WMo6C7 (P-6m2)

The starting structure is that of MoC (P-6m2), with 1/7 of the Mo replaced by W in one ordered arrangement.

How was it computed?
r2SCAN: meta-GGA DFT (VASP), gave the structure
PET-MAD-S 1.6: machine-learned potential, relaxed for itself

Computing times, on virtual CPUs of a shared server
Method | k-points | One run
r2SCAN (VASP) | 13×13×2 | not given
r2SCAN (GPAW) | 13×13×2 | 2.6 min on 8 CPUs
SCAN (VASP) | 13×13×2 | not given
PET-MAD-S 1.6 | n/a | under 1 s on 1 CPU
One run is the wall time to compute the 14-atom cell from scratch, at fixed geometry with those k-points, plus any analysis of its bands, orbitals and charges, which differs between methods.

The density of states is a broadened average over interpolated bands, and can be 20% or more from the value at the Fermi level itself. The formation energy's elemental references include diamond-cubic C.

What does the calculation predict?
Property | Method and value
Formation energy (eV/atom) | r2SCAN gives −0.214, PET-MAD-S 1.6 gives −0.200
Bulk modulus (GPa) | PET-MAD-S 1.6 gives 291
Density of states within 0.4 eV of E_F (states/eV per atom) | r2SCAN gives 0.20

What is known of its stability?
At 0 K, PET-MAD-S 1.6 finds no imaginary vibration in a supercell of 56 atoms.

Where are the atoms?
The crystal is hexagonal, P-6m2 (No. 187), with a = 2.915 Å, c = 19.772 Å. Its sites are C 1a (0, 0, 0), 2g (0, 0, 0.1427), 2g (0, 0, 0.2855), 2g (0, 0, 0.4284); Mo 2i (2/3, 1/3, 0.0714), 2i (2/3, 1/3, 0.2141), 2i (2/3, 1/3, 0.3567); W 1f (2/3, 1/3, 1/2).